Relaxed structures: Cd5Sn

One point defect at a time was put into Cd5Sn: Cd vacancy (next to 9 Cd and 3 Sn); Cd vacancy (next to 10 Cd and 2 Sn). The perfect cell has 24 atoms. Its lattice was held, and the atoms relaxed.

Cd5Sn (R32), relaxed in PBEsol (VASP):
{"group": "R32", "cell": {"a": 5.325, "c": 16.362}, "sites": [["Cd", "6c", 0, 0, 0.3296], ["Cd", "9e", 0, 0.6721, 0.5], ["Sn", "3a", 0, 0, 0]]}

A neutral Cd vacancy (next to 9 Cd and 3 Sn) in Cd5Sn (R32), 24-atom cell, relaxed in PBEsol (VASP):
{"group": "R3", "cell": {"a": 10.65, "c": 16.362}, "sites": [["Cd", "3a", 0, 0, 0.3326], ["Cd", "9b", 0.0002, 0.163, 0.5035], ["Cd", "9b", 0.0005, 0.6656, 0.5006], ["Cd", "9b", 0.0042, 0.5031, 0.3304], ["Cd", "9b", 0.0056, 0.1686, 0.8287], ["Cd", "9b", 0.1657, 0.8311, 0.0016], ["Cd", "9b", 0.1659, 0.498, 0.8334], ["Sn", "3a", 0, 0, 0.9982], ["Sn", "9b", 0.168, 0.3421, 0.335]]}

A neutral Cd vacancy (next to 10 Cd and 2 Sn) in Cd5Sn (R32), 24-atom cell, relaxed in PBEsol (VASP):
23
Lattice="0 -6.1487 -5.4541 -5.325 3.0744 -5.4541 5.325 3.0744 -5.4541" pbc="T T T"
Cd -0.02 3.088 -10.966
Cd -2.654 -1.492 -10.947
Cd 2.609 -1.544 -10.831
Cd -0.006 0.03 -10.762
Sn -0.039 -3.028 -10.598
Cd -1.692 -0.029 -8.261
Cd 3.587 -0.036 -8.312
Cd -4.386 1.514 -8.256
Cd 3.529 -3.085 -8.24
Cd -4.403 -1.538 -8.204
Cd 3.534 3.045 -8.158
Cd -1.767 3.06 -8.181
Cd 0.907 -4.598 -8.123
Cd 0.871 1.451 -8.101
Cd 0.882 4.556 -8.106
Cd -1.762 -3.124 -8.05
Sn 2.642 -1.48 -5.764
Cd -0.023 0.021 -5.6
Cd 0.033 -3.031 -5.531
Sn -2.674 -1.517 -5.454
Sn -5.321 3.068 -5.454
Cd -2.664 1.561 -5.396
Cd 2.62 1.553 -5.415
